Relaxed structures: HfZrTi2V2Ru2

In HfZrTi2V2Ru2, every Hf atom was replaced by Sc, Nb or Ta. Each began in the structure of HfZrTi2V2Ru2, and the atoms and the lattice relaxed within its symmetry.

HfZrTi2V2Ru2 (P-4m2), spin-polarized, relaxed in r2SCAN:
{"group": "P-4m2", "cell": {"a": 4.536, "c": 6.426}, "sites": [["Hf", "1a", 0, 0, 0], ["Ru", "2g", 0, 0.5, 0.2454], ["Ti", "1b", 0.5, 0.5, 0], ["Ti", "1d", 0, 0, 0.5], ["V", "2g", 0, 0.5, 0.7471], ["Zr", "1c", 0.5, 0.5, 0.5]]}

HfZrTi2V2Ru2 (P-4m2), spin-polarized, relaxed in r2SCAN+D3(BJ):
{"group": "P-4m2", "cell": {"a": 4.509, "c": 6.388}, "sites": [["Hf", "1a", 0, 0, 0], ["Ru", "2g", 0, 0.5, 0.2454], ["Ti", "1b", 0.5, 0.5, 0], ["Ti", "1d", 0, 0, 0.5], ["V", "2g", 0, 0.5, 0.747], ["Zr", "1c", 0.5, 0.5, 0.5]]}

HfZrTi2V2Ru2 (P-4m2), spin-polarized, relaxed in HSE06:
{"group": "P-4m2", "cell": {"a": 4.544, "c": 6.416}, "sites": [["Hf", "1a", 0, 0, 0], ["Ru", "2g", 0, 0.5, 0.2479], ["Ti", "1b", 0.5, 0.5, 0], ["Ti", "1d", 0, 0, 0.5], ["V", "2g", 0, 0.5, 0.748], ["Zr", "1c", 0.5, 0.5, 0.5]]}

HfZrTi2V2Ru2 (P-4m2), spin-polarized, relaxed in HSEsol:
{"group": "P-4m2", "cell": {"a": 4.505, "c": 6.36}, "sites": [["Hf", "1a", 0, 0, 0], ["Ru", "2g", 0, 0.5, 0.2475], ["Ti", "1b", 0.5, 0.5, 0], ["Ti", "1d", 0, 0, 0.5], ["V", "2g", 0, 0.5, 0.7479], ["Zr", "1c", 0.5, 0.5, 0.5]]}

ZrScTi2V2Ru2 (P-4m2), spin-polarized, relaxed in PBEsol:
{"group": "P-4m2", "cell": {"a": 4.483, "c": 6.313}, "sites": [["Ru", "2g", 0, 0.5, 0.251], ["Sc", "1a", 0, 0, 0], ["Ti", "1b", 0.5, 0.5, 0], ["Ti", "1d", 0, 0, 0.5], ["V", "2g", 0, 0.5, 0.7503], ["Zr", "1c", 0.5, 0.5, 0.5]]}

ZrScTi2V2Ru2 (P-4m2), spin-polarized, relaxed in r2SCAN+D3(BJ):
{"group": "P-4m2", "cell": {"a": 4.513, "c": 6.367}, "sites": [["Ru", "2g", 0, 0.5, 0.2523], ["Sc", "1a", 0, 0, 0], ["Ti", "1b", 0.5, 0.5, 0], ["Ti", "1d", 0, 0, 0.5], ["V", "2g", 0, 0.5, 0.7514], ["Zr", "1c", 0.5, 0.5, 0.5]]}

ZrScTi2V2Ru2 (P-4m2), spin-polarized, relaxed in HSE06:
{"group": "P-4m2", "cell": {"a": 4.531, "c": 6.414}, "sites": [["Ru", "2g", 0, 0.5, 0.2543], ["Sc", "1a", 0, 0, 0], ["Ti", "1b", 0.5, 0.5, 0], ["Ti", "1d", 0, 0, 0.5], ["V", "2g", 0, 0.5, 0.7516], ["Zr", "1c", 0.5, 0.5, 0.5]]}

ZrScTi2V2Ru2 (P-4m2), spin-polarized, relaxed in HSEsol:
{"group": "P-4m2", "cell": {"a": 4.493, "c": 6.358}, "sites": [["Ru", "2g", 0, 0.5, 0.254], ["Sc", "1a", 0, 0, 0], ["Ti", "1b", 0.5, 0.5, 0], ["Ti", "1d", 0, 0, 0.5], ["V", "2g", 0, 0.5, 0.7515], ["Zr", "1c", 0.5, 0.5, 0.5]]}

ZrNbTi2V2Ru2 (P-4m2), spin-polarized, relaxed in PBEsol:
{"group": "P-4m2", "cell": {"a": 4.418, "c": 6.26}, "sites": [["Nb", "1a", 0, 0, 0], ["Ru", "2g", 0, 0.5, 0.2435], ["Ti", "1b", 0.5, 0.5, 0], ["Ti", "1d", 0, 0, 0.5], ["V", "2g", 0, 0.5, 0.7565], ["Zr", "1c", 0.5, 0.5, 0.5]]}

ZrNbTi2V2Ru2 (P-4m2), spin-polarized, relaxed in r2SCAN+D3(BJ):
{"group": "P-4m2", "cell": {"a": 4.453, "c": 6.327}, "sites": [["Nb", "1a", 0, 0, 0], ["Ru", "2g", 0, 0.5, 0.2401], ["Ti", "1b", 0.5, 0.5, 0], ["Ti", "1d", 0, 0, 0.5], ["V", "2g", 0, 0.5, 0.7533], ["Zr", "1c", 0.5, 0.5, 0.5]]}

ZrNbTi2V2Ru2 (P-4m2), spin-polarized, relaxed in HSE06:
{"group": "P-4m2", "cell": {"a": 4.476, "c": 6.412}, "sites": [["Nb", "1a", 0, 0, 0], ["Ru", "2g", 0, 0.5, 0.2325], ["Ti", "1b", 0.5, 0.5, 0], ["Ti", "1d", 0, 0, 0.5], ["V", "2g", 0, 0.5, 0.7519], ["Zr", "1c", 0.5, 0.5, 0.5]]}

ZrNbTi2V2Ru2 (P-4m2), spin-polarized, relaxed in HSEsol:
{"group": "P-4m2", "cell": {"a": 4.44, "c": 6.324}, "sites": [["Nb", "1a", 0, 0, 0], ["Ru", "2g", 0, 0.5, 0.237], ["Ti", "1b", 0.5, 0.5, 0], ["Ti", "1d", 0, 0, 0.5], ["V", "2g", 0, 0.5, 0.7518], ["Zr", "1c", 0.5, 0.5, 0.5]]}

ZrTaTi2V2Ru2 (P-4m2), spin-polarized, relaxed in PBEsol:
{"group": "P-4m2", "cell": {"a": 4.42, "c": 6.26}, "sites": [["Ru", "2g", 0, 0.5, 0.2419], ["Ta", "1a", 0, 0, 0], ["Ti", "1b", 0.5, 0.5, 0], ["Ti", "1d", 0, 0, 0.5], ["V", "2g", 0, 0.5, 0.7542], ["Zr", "1c", 0.5, 0.5, 0.5]]}

ZrTaTi2V2Ru2 (P-4m2), spin-polarized, relaxed in r2SCAN+D3(BJ):
{"group": "P-4m2", "cell": {"a": 4.453, "c": 6.327}, "sites": [["Ru", "2g", 0, 0.5, 0.2382], ["Ta", "1a", 0, 0, 0], ["Ti", "1b", 0.5, 0.5, 0], ["Ti", "1d", 0, 0, 0.5], ["V", "2g", 0, 0.5, 0.7514], ["Zr", "1c", 0.5, 0.5, 0.5]]}

ZrTaTi2V2Ru2 (P-4m2), spin-polarized, relaxed in HSE06:
{"group": "P-4m2", "cell": {"a": 4.477, "c": 6.417}, "sites": [["Ru", "2g", 0, 0.5, 0.2317], ["Ta", "1a", 0, 0, 0], ["Ti", "1b", 0.5, 0.5, 0], ["Ti", "1d", 0, 0, 0.5], ["V", "2g", 0, 0.5, 0.7506], ["Zr", "1c", 0.5, 0.5, 0.5]]}

ZrTaTi2V2Ru2 (P-4m2), spin-polarized, relaxed in HSEsol:
{"group": "P-4m2", "cell": {"a": 4.439, "c": 6.346}, "sites": [["Ru", "2g", 0, 0.5, 0.2341], ["Ta", "1a", 0, 0, 0], ["Ti", "1b", 0.5, 0.5, 0], ["Ti", "1d", 0, 0, 0.5], ["V", "2g", 0, 0.5, 0.7498], ["Zr", "1c", 0.5, 0.5, 0.5]]}
